Relaxed structures: NbMo3CN3

In NbMo3CN3, one N atom in 12 (site 2 of 3) was replaced by O, S or Se. All runs used one cell of 32 atoms, in which the atoms and the lattice relaxed.

NbMo3CN3 (P3m1), relaxed in PBEsol (VASP):
{"group": "P3m1", "cell": {"a": 2.874, "c": 11.374}, "sites": [["C", "1c", "2/3", "1/3", 0.3799], ["Mo", "1b", "1/3", "2/3", 0.5001], ["Mo", "1b", "1/3", "2/3", 0.7504], ["Mo", "1b", "1/3", "2/3", 0.998], ["N", "1a", 0, 0, 0.6341], ["N", "1a", 0, 0, 0.8689], ["N", "1c", "2/3", "1/3", 0.1196], ["Nb", "1b", "1/3", "2/3", 0.249]]}

O substituting for N (site 2 of 3) in NbMo3CN3 (P3m1), 1 in 12, relaxed in PBEsol (VASP):
{"group": "P3m1", "cell": {"a": 5.757, "c": 11.392}, "sites": [["C", "1b", "1/3", "2/3", 0.3804], ["C", "3d", 0.3339, 0.167, 0.3796], ["Mo", "1c", "2/3", "1/3", 0.4994], ["Mo", "1c", "2/3", "1/3", 0.7496], ["Mo", "1c", "2/3", "1/3", 0.998], ["Mo", "3d", 0.1655, 0.331, 0.4999], ["Mo", "3d", 0.1689, 0.3378, 0.7481], ["Mo", "3d", 0.1785, 0.357, 0.9991], ["N", "1a", 0, 0, 0.636], ["N", "1b", "1/3", "2/3", 0.1234], ["N", "3d", 0.0005, 0.5002, 0.6322], ["N", "3d", 0.0016, 0.5008, 0.8674], ["N", "3d", 0.3335, 0.1668, 0.1182], ["Nb", "1c", "2/3", "1/3", 0.249], ["Nb", "3d", 0.1659, 0.3318, 0.2497], ["O", "1a", 0, 0, 0.8819]]}

S substituting for N (site 2 of 3) in NbMo3CN3 (P3m1), 1 in 12, relaxed in PBEsol (VASP):
{"group": "P3m1", "cell": {"a": 5.809, "c": 11.455}, "sites": [["C", "1b", "1/3", "2/3", 0.3807], ["C", "3d", 0.3345, 0.1672, 0.3797], ["Mo", "1c", "2/3", "1/3", 0.0001], ["Mo", "1c", "2/3", "1/3", 0.4991], ["Mo", "1c", "2/3", "1/3", 0.75], ["Mo", "3d", 0.1639, 0.3278, 0.4989], ["Mo", "3d", 0.1731, 0.3461, 0.7434], ["Mo", "3d", 0.1825, 0.3649, 0.003], ["N", "1a", 0, 0, 0.6309], ["N", "1b", "1/3", "2/3", 0.1317], ["N", "3d", 0.0049, 0.5025, 0.8667], ["N", "3d", 0.3366, 0.1683, 0.1207], ["N", "3d", 0.5026, 0.0052, 0.6293], ["Nb", "1c", "2/3", "1/3", 0.2501], ["Nb", "3d", 0.1659, 0.3318, 0.2509], ["S", "1a", 0, 0, 0.8797]]}

Se substituting for N (site 2 of 3) in NbMo3CN3 (P3m1), 1 in 12, relaxed in PBEsol (VASP):
{"group": "P3m1", "cell": {"a": 5.836, "c": 11.503}, "sites": [["C", "1b", "1/3", "2/3", 0.3808], ["C", "3d", 0.3347, 0.1673, 0.3797], ["Mo", "1c", "2/3", "1/3", 0.0011], ["Mo", "1c", "2/3", "1/3", 0.4987], ["Mo", "1c", "2/3", "1/3", 0.7504], ["Mo", "3d", 0.163, 0.3261, 0.4982], ["Mo", "3d", 0.1767, 0.3533, 0.7397], ["Mo", "3d", 0.1862, 0.3725, 0.0059], ["N", "1a", 0, 0, 0.6288], ["N", "1b", "1/3", "2/3", 0.1349], ["N", "3d", 0.0072, 0.5036, 0.867], ["N", "3d", 0.3377, 0.1688, 0.1219], ["N", "3d", 0.5038, 0.0076, 0.6273], ["Nb", "1c", "2/3", "1/3", 0.2509], ["Nb", "3d", 0.1657, 0.3314, 0.252], ["Se", "1a", 0, 0, 0.879]]}
